Relaxed structures: NiMoO4

In NiMoO4, one Mo atom in 4 was replaced by Nb or Ta. All runs used one cell of 24 atoms, in which the atoms and the lattice relaxed.

NiMoO4 (P2/c), spin-polarized, relaxed in SOGGA11 (VASP):
{"group": "P2/c", "cell": {"a": 4.686, "b": 5.724, "c": 4.887, "beta": 90.33}, "sites": [["Mo", "2e", 0, 0.3211, 0.75], ["Ni", "2f", 0.5, 0.1516, 0.25], ["O", "4g", 0.2156, 0.3888, 0.0671], ["O", "4g", 0.2561, 0.1284, 0.5962]]}

Nb substituting for Mo in NiMoO4 (P2/c), 1 in 4, spin-polarized, relaxed in r2SCAN (VASP):
24
Lattice="-4.4896 0 -4.8882 4.62 0 -4.8899 -4.5548 -5.623 0.0008" pbc="T T T"
Ni 0.114 -0.865 -8.556
Mo -2.176 -3.841 -8.548
O -3.361 -4.951 -7.777
O -3.195 -2.211 -7.724
O -1.157 -3.454 -7.003
O -0.917 -0.647 -6.955
Ni -4.488 -4.754 -6.105
Nb -2.196 -1.761 -6.111
O 1.167 -0.674 -5.334
O -3.474 -0.647 -5.267
O -3.234 -3.454 -5.219
O 1.345 -3.432 -5.238
O -5.743 -2.177 -4.555
O -1.197 -2.211 -4.498
O -5.598 -4.951 -4.447
O -1.031 -4.951 -4.444
Mo -2.215 -3.841 -3.674
Ni 0.049 -0.896 -3.667
O -3.414 -4.951 -2.884
O -3.269 -2.177 -2.777
O -1.247 -3.432 -2.096
O -1.069 -0.674 -1.999
Ni -4.524 -4.754 -1.227
Mo -2.261 -1.769 -1.222

Nb substituting for Mo in NiMoO4 (P2/c), 1 in 4, spin-polarized, relaxed in PBEsol (VASP):
24
Lattice="-4.4306 0 -4.8902 4.5534 0 -4.8863 -4.492 -5.5707 -0.0019" pbc="T T T"
Ni 0.107 -0.839 -8.554
Mo -2.151 -3.778 -8.543
O -3.332 -4.909 -7.767
O -3.17 -2.182 -7.742
O -1.13 -3.435 -6.984
O -0.915 -0.629 -6.951
Ni -4.427 -4.729 -6.106
Nb -2.169 -1.758 -6.111
O 1.305 -3.414 -5.255
O 1.128 -0.667 -5.325
O -3.423 -0.629 -5.271
O -3.209 -3.435 -5.238
O -5.506 -4.91 -4.455
O -1.006 -4.909 -4.456
O -5.655 -2.156 -4.543
O -1.168 -2.182 -4.481
Mo -2.188 -3.778 -3.679
Ni 0.046 -0.852 -3.666
O -3.386 -4.91 -2.882
O -3.237 -2.156 -2.794
O -1.213 -3.414 -2.077
O -1.036 -0.667 -2.007
Ni -4.465 -4.729 -1.231
Mo -2.231 -1.784 -1.223

Nb substituting for Mo in NiMoO4 (P2/c), 1 in 4, spin-polarized, relaxed in SOGGA11 (VASP):
24
Lattice="-4.6331 0 -4.9449 4.6895 0 -4.8747 -4.6613 -5.6655 -0.0351" pbc="T T T"
Mo -2.3 -3.821 -8.595
Ni 0.049 -0.839 -8.592
O -3.495 -4.948 -7.853
O -3.302 -2.213 -7.777
O -1.274 -3.493 -7.05
O -1.005 -0.693 -6.984
Ni -4.648 -4.836 -6.165
Nb -2.295 -1.812 -6.155
O 1.162 -0.725 -5.365
O -3.317 -3.493 -5.259
O -3.586 -0.693 -5.326
O 1.366 -3.472 -5.242
O -5.944 -2.18 -4.628
O -5.779 -4.943 -4.492
O -1.096 -4.948 -4.456
O -1.288 -2.213 -4.533
Mo -2.291 -3.821 -3.715
Ni 0.021 -0.855 -3.682
O -3.501 -4.943 -2.943
O -3.337 -2.18 -2.807
O -1.323 -3.472 -2.123
O -1.119 -0.725 -2
Ni -4.633 -4.836 -1.27
Mo -2.324 -1.832 -1.245

Ta substituting for Mo in NiMoO4 (P2/c), 1 in 4, spin-polarized, relaxed in r2SCAN (VASP):
24
Lattice="-4.4959 0 -4.9066 4.6089 0 -4.8919 -4.5524 -5.6262 -0.0073" pbc="T T T"
Mo -2.203 -3.84 -8.582
Ni 0.099 -0.869 -8.574
O -3.375 -4.953 -7.802
O -3.213 -2.21 -7.757
O -1.177 -3.452 -7.019
O -0.935 -0.646 -6.961
Ni -4.496 -4.762 -6.123
Ta -2.206 -1.803 -6.128
O 1.158 -0.671 -5.342
O -3.477 -0.646 -5.294
O -3.234 -3.452 -5.236
O 1.331 -3.437 -5.248
O -5.75 -2.177 -4.582
O -1.036 -4.953 -4.454
O -5.601 -4.945 -4.461
O -1.198 -2.21 -4.499
Mo -2.208 -3.84 -3.673
Ni 0.042 -0.89 -3.674
O -3.419 -4.945 -2.903
O -3.27 -2.177 -2.782
O -1.246 -3.437 -2.101
O -1.074 -0.671 -2.006
Ni -4.524 -4.762 -1.241
Mo -2.262 -1.766 -1.228

Ta substituting for Mo in NiMoO4 (P2/c), 1 in 4, spin-polarized, relaxed in PBEsol (VASP):
24
Lattice="-4.4358 0 -4.9025 4.5474 0 -4.888 -4.4916 -5.571 -0.0072" pbc="T T T"
Mo -2.17 -3.779 -8.573
Ni 0.098 -0.844 -8.567
O -3.341 -4.909 -7.785
O -3.185 -2.18 -7.765
O -1.144 -3.431 -6.997
O -0.924 -0.625 -6.956
Ni -4.431 -4.733 -6.117
Ta -2.176 -1.792 -6.123
O 1.295 -3.416 -5.263
O 1.124 -0.662 -5.331
O -3.428 -0.625 -5.289
O -3.208 -3.431 -5.248
O -5.662 -2.154 -4.561
O -5.508 -4.907 -4.464
O -1.012 -4.909 -4.461
O -1.167 -2.18 -4.48
Mo -2.182 -3.779 -3.673
Ni 0.042 -0.847 -3.671
O -3.392 -4.907 -2.893
O -3.238 -2.154 -2.796
O -1.211 -3.416 -2.08
O -1.041 -0.662 -2.012
Ni -4.468 -4.733 -1.24
Mo -2.232 -1.777 -1.227

Ta substituting for Mo in NiMoO4 (P2/c), 1 in 4, spin-polarized, relaxed in SOGGA11 (VASP):
24
Lattice="-4.6518 0 -4.9759 4.6795 0 -4.8793 -4.6656 -5.6725 -0.0483" pbc="T T T"
Mo -2.35 -3.822 -8.653
Ni 0.024 -0.849 -8.623
O -3.526 -4.954 -7.899
O -3.347 -2.21 -7.835
O -1.311 -3.487 -7.085
O -1.018 -0.697 -7.016
Ni -4.678 -4.857 -6.201
Ta -2.315 -1.885 -6.184
O -3.613 -0.697 -5.351
O 1.148 -0.717 -5.383
O -3.32 -3.487 -5.282
O 1.349 -3.476 -5.26
O -5.968 -2.173 -4.671
O -1.105 -4.954 -4.469
O -5.805 -4.937 -4.52
O -1.284 -2.21 -4.533
Mo -2.281 -3.822 -3.714
Ni 0.01 -0.852 -3.696
O -3.506 -4.937 -2.968
O -3.342 -2.173 -2.817
O -1.328 -3.476 -2.132
O -1.127 -0.717 -2.008
Ni -4.632 -4.857 -1.287
Mo -2.329 -1.822 -1.256
